Relaxed structures: BiTeSe

Superlattices of BiTeSe and SbTeSe were built with (001) interfaces. Each has n planes of Bi and then n of Sb, and n was varied. Indices refer to the conventional cell of the ordered crystal (C2/m). Each stands free: its atoms and lattice relaxed, so the two kinds of layer share one in-plane lattice. The two pure crystals are given unstrained, in the same structure.

BiSbTe2Se2 (Cm), 1 + 1 superlattice, relaxed in r2SCAN (VASP):
{"group": "Cm", "cell": {"a": 16.759, "b": 4.301, "c": 6.143, "beta": 110.77}, "sites": [["Bi", "2a", 0.3381, 0.5, 0.7518], ["Sb", "2a", 0.1626, 0, 0.2533], ["Se", "2a", 0.209, 0, 0.7016], ["Se", "2a", 0.2848, 0.5, 0.2855], ["Te", "2a", 0.0293, 0.5, 0.2457], ["Te", "2a", 0.4762, 0, 0.7621]]}

BiSbTe2Se2 (C2/m), 2 + 2 superlattice, relaxed in r2SCAN (VASP):
{"group": "C2/m", "cell": {"a": 16.808, "b": 4.303, "c": 12.291, "beta": 111.06}, "sites": [["Bi", "4i", 0.1613, 0, 0.3738], ["Sb", "4i", 0.1628, 0, 0.8775], ["Se", "4i", 0.212, 0, 0.6071], ["Se", "4i", 0.2135, 0, 0.1021], ["Te", "4i", 0.0229, 0.5, 0.3698], ["Te", "4i", 0.0305, 0.5, 0.8722]]}

SbTeSe (C2/m), relaxed in r2SCAN (VASP):
{"group": "C2/m", "cell": {"a": 16.723, "b": 4.24, "c": 6.183, "beta": 110.86}, "sites": [["Sb", "4i", 0.1621, 0, 0.0729], ["Se", "4i", 0.2126, 0, 0.7251], ["Te", "4i", 0.0291, 0.5, 0.8161]]}
